Hf4PtRh (P4/mmm)

Hf4PtRh was derived from Hf4PtPd (P4/mmm) by replacing Pd by Rh.

Structure relaxed by r2SCAN in our DFT code. Relaxed separately: PBEsol (our DFT code).

Computing times, on virtual CPUs of a shared AMD EPYC server
Method | k-points | One run
r2SCAN (our DFT code) | 12×12×4 | 80 s on 1 CPU
PBEsol (our DFT code) | 12×12×4 | 60 s on 1 CPU
LAK (VASP) | 12×12×4 | not given
HSE06 (our DFT code) | 10×10×3 | 69 s on 6 CPUs
HISS (our DFT code) | 10×10×3 | 61 s on 6 CPUs
RPA@r2SCAN (VASP) | n/a | not given
One run is the wall time to compute the 6-atom cell from scratch, at fixed geometry with those k-points, plus any analysis of its bands, orbitals and charges, which differs between methods. The RPA's time for a cell covers about twenty starts of its program, on the primitive cell and several k-meshes, which count as one run.

The plasma energy is the unscreened one, from the bands' slopes on the Fermi surface, which was sampled on a fine grid of its own, and not on the k-mesh. It is not the plasmon's energy, which is shifted by transitions between bands. Among metals that have been measured, Drude fits to optical data mostly come within 10% of such values for simple and noble metals. They are up to about 40% lower for transition metals and their compounds, and lower still for strongly correlated ones. The mean over directions is a root mean square. Spin-orbit coupling can matter with Hf and Pt: in tests on metals with 5d elements, it lowered the plasma energy by 5% typically and 17% at most. The resistivity is only the part that phonons cause in a perfect, ordered crystal, by the Boltzmann equation with harmonic phonons and no thermal expansion. In tests, half of 74 compounds measured 1.1 to 2 times r2SCAN's value, or 1.2 to 2.1 times PBEsol's, in part from their defects. A quarter measured more, carbides often several times as much, and a few about a third less than was computed. Spin-orbit coupling is left out, and can matter with Hf or Pt: in tests with Ta, W, Re, Ir and Pt, leaving it out put the resistivity 4 to 36% low. The mean over directions is the inverse of the mean conductivity, and is near a polycrystal's value.

data_Hf4PtRh
_symmetry_space_group_name_H-M 'P4/mmm'
_symmetry_Int_Tables_number 123
_cell_length_a 3.279
_cell_length_b 3.279
_cell_length_c 10.557
_cell_angle_alpha 90
_cell_angle_beta 90
_cell_angle_gamma 90
loop_
_atom_site_label
_atom_site_fract_x
_atom_site_fract_y
_atom_site_fract_z
Rh1 0 0 0
Hf1 0 0 0.3417
Hf2 0.5 0.5 0.154
Pt1 0.5 0.5 0.5

At 0 K, r2SCAN finds no imaginary vibration in a supercell of 192 atoms. The RPA's numerical error is about 5 meV per atom in a crystal with a clear gap and 15 in one without, or at times three times that, so it doesn't resolve smaller differences. In RPA@r2SCAN (VASP), at the r2SCAN geometry, this crystal's formation energy from the elements is −0.673 eV/atom.

Method | Formation energy (eV/atom) | Volume per atom (Å³) | Resistivity from phonons at 300 K (mean over directions), in μΩ cm | Drude plasma energy (mean over directions), in eV
r2SCAN | −0.717 | 18.92 | 25.3 | 4.82
PBEsol | −0.674 | 18.49 | 24.7 | 4.63

It has no band gap in r2SCAN. It has none in HSE06 or HISS either.